Crystal record: Ru2IrCo (R-3m)

This crystal was derived from Ru2IrRh (R-3m; itself made from Ir by substitution) by replacing Rh by Co.

Method
We optimised the atoms and lattice with plane-wave PBEsol in VASP, keeping the symmetry. For comparison we relaxed it with the machine-learned potential PET-OMat-S.

Computing times, on virtual CPUs of a shared server
Method | k-points | One run
PBEsol (VASP) | 15×15×15 | 3 min on 4 CPUs
PET-OMat-S | n/a | under 1 s on 1 CPU
One run is the wall time to compute the 4-atom cell from scratch, at fixed geometry with those k-points, plus any analysis of its bands, orbitals and charges, which differs between methods.

The plasma energy is the unscreened one, from the bands' slopes on the Fermi surface, which was sampled on a fine grid of its own, and not on the k-mesh. It is not the plasmon's energy, which is shifted by transitions between bands. Among metals that have been measured, Drude fits to optical data mostly come within 10% of such values for simple and noble metals. They are up to about 40% lower for transition metals and their compounds, and lower still for strongly correlated ones. The mean over directions is a root mean square. Spin-orbit coupling can matter with Ir: in tests on metals with 5d elements, it lowered the plasma energy by 5% typically and 17% at most. Bulk Ru2IrCo was computed with parallel spins. At its relaxed geometry under PBEsol, one antiparallel start ends about 35 meV per magnetic atom higher, and no other order was tried.

Properties
Property | PBEsol | PET-OMat-S
Formation energy (eV/atom) | 0.118 | 0.121
Spin moment per atom (μB) | 0.28 | n/a
Volume per atom (Å³) | 12.90 | 13.38
Drude plasma energy (mean over directions), in eV | 7.96 | n/a

It has no band gap in PBEsol, and the states at the Fermi level are mainly Ru d and Co d. In Quantum ESPRESSO, PBEsol gives a spin moment per atom of 0.35 μB.

Stability
At 0 K, PET-OMat-S finds no imaginary vibration in a supercell of 64 atoms. In PBEsol it is unstable against its elements.

Structure
The crystal is trigonal (R-3m). Its primitive cell in POSCAR format:
Ru2IrCo
1.0
-2.6462 0 0
1.3231 -2.2917 0
1.3231 0.7639 8.5065
Ru Co Ir
2 1 1
Direct
0.4933 0.7467 0.24
0.5067 0.2533 0.76
0 0 0
0 0.5 0.5